Relaxed structures: TiNb2MoSi8

The amount of Bi in TiNb2MoSi8 was varied, by putting it in place of one Si atom (next to 1 Mo, 2 Nb, 9 Si and 2 Ti) in cells of 24 and 12 atoms. In each cell the atoms and the lattice relaxed.

TiNb2MoSi8 (C222), relaxed in PBEsol:
{"group": "C222", "cell": {"a": 8.265, "b": 8.608, "c": 4.713}, "sites": [["Mo", "2d", 0, 0, 0.5], ["Nb", "4k", 0.25, 0.25, 0.2471], ["Si", "4e", 0.1584, 0, 0], ["Si", "4f", 0.1525, 0.5, 0.5], ["Si", "8l", 0.092, 0.2499, 0.7504], ["Ti", "2b", 0, 0.5, 0]]}

Bi substituting for Si (next to 1 Mo, 2 Nb, 9 Si and 2 Ti) in TiNb2MoSi8 (C222), 6.25% Bi, relaxed in r2SCAN:
24
Lattice="4.2521 -4.3519 4.7916 4.2521 4.3504 4.7902 -4.2521 -4.3519 4.7916" pbc="T T T"
Mo 0.059 0 2.395
Si -0.809 -2.161 3.571
Nb 2.144 -2.197 3.626
Si 1.362 0.022 4.74
Si -2.89 -4.374 4.842
Ti 4.201 -0.007 4.848
Si 0.731 -2.042 5.862
Nb 2.179 2.105 5.908
Si 3.443 -2.192 6.012
Si 5.065 2.156 5.998
Si -1.495 -4.352 7.187
Bi 1.292 -4.352 7.187
Mo 0.025 -0.001 7.186
Si 2.986 -0.001 7.186
Si 5.495 -0.001 7.186
Si -0.805 -2.187 8.363
Si 5.065 -2.158 8.375
Si 0.731 -6.662 8.512
Nb 2.179 -2.107 8.465
Ti 4.201 0.004 9.525
Si 7.263 -0.034 9.511
Si 3.011 -4.32 9.654
Nb 2.144 -6.507 10.748
Si 3.447 -2.167 10.802

Bi substituting for Si (next to 1 Mo, 2 Nb, 9 Si and 2 Ti) in TiNb2MoSi8 (C222), 6.25% Bi, relaxed in PBEsol:
24
Lattice="4.1978 -4.3531 4.7747 4.1978 4.3551 4.7765 -4.1978 -4.3531 4.7747" pbc="T T T"
Mo 0.054 0 2.388
Si -0.784 -2.163 3.56
Nb 2.115 -2.193 3.613
Si 1.355 0.023 4.728
Si -2.843 -4.375 4.822
Ti 4.155 -0.006 4.831
Si 0.712 -2.044 5.848
Nb -2.083 -2.159 5.937
Nb 2.148 2.11 5.891
Si 3.413 -2.189 5.991
Si 4.984 2.16 5.978
Si -1.482 -4.353 7.162
Bi 1.29 -4.353 7.162
Mo 0.021 0.001 7.163
Si 2.926 0.001 7.163
Si 5.454 0.001 7.163
Si -0.772 -2.188 8.337
Si 4.984 -2.157 8.349
Nb 2.148 -2.107 8.436
Si 0.712 -6.661 8.477
Ti 4.155 0.009 9.495
Si 7.142 -0.033 9.475
Si 2.945 -4.317 9.627
Si 3.426 -2.163 10.764

Bi substituting for Si (next to 1 Mo, 2 Nb, 9 Si and 2 Ti) in TiNb2MoSi8 (C222), 12.5% Bi, relaxed in r2SCAN:
12
Lattice="0 -0.0115 4.8469 4.3769 -4.3744 0.0104 4.3769 4.3744 -0.0104" pbc="T T T"
Si 1.448 0 0
Ti 4.208 0 0
Si 7.635 0 0
Si 5.115 2.288 1.048
Nb 2.296 2.148 1.088
Si 3.512 -2.202 1.279
Mo 0.113 -0.006 2.423
Si 2.837 -0.006 2.423
Bi 5.682 -0.006 2.423
Si 3.512 2.191 3.568
Si 5.115 -2.3 3.798
Nb 2.296 -2.159 3.759

Bi substituting for Si (next to 1 Mo, 2 Nb, 9 Si and 2 Ti) in TiNb2MoSi8 (C222), 12.5% Bi, relaxed in PBEsol:
12
Lattice="0 -0.007 4.8325 4.2928 -4.387 0.0063 4.2928 4.387 -0.0063" pbc="T T T"
Si 1.422 0 0
Ti 4.158 0 0
Si 7.438 0 0
Nb 2.233 2.148 1.092
Si 5.014 2.3 1.066
Si 3.477 -2.199 1.265
Mo 0.089 -0.004 2.416
Si 2.776 -0.004 2.416
Bi 5.598 -0.004 2.416
Si 3.477 2.192 3.567
Nb 2.233 -2.155 3.741
Si 5.014 -2.307 3.767
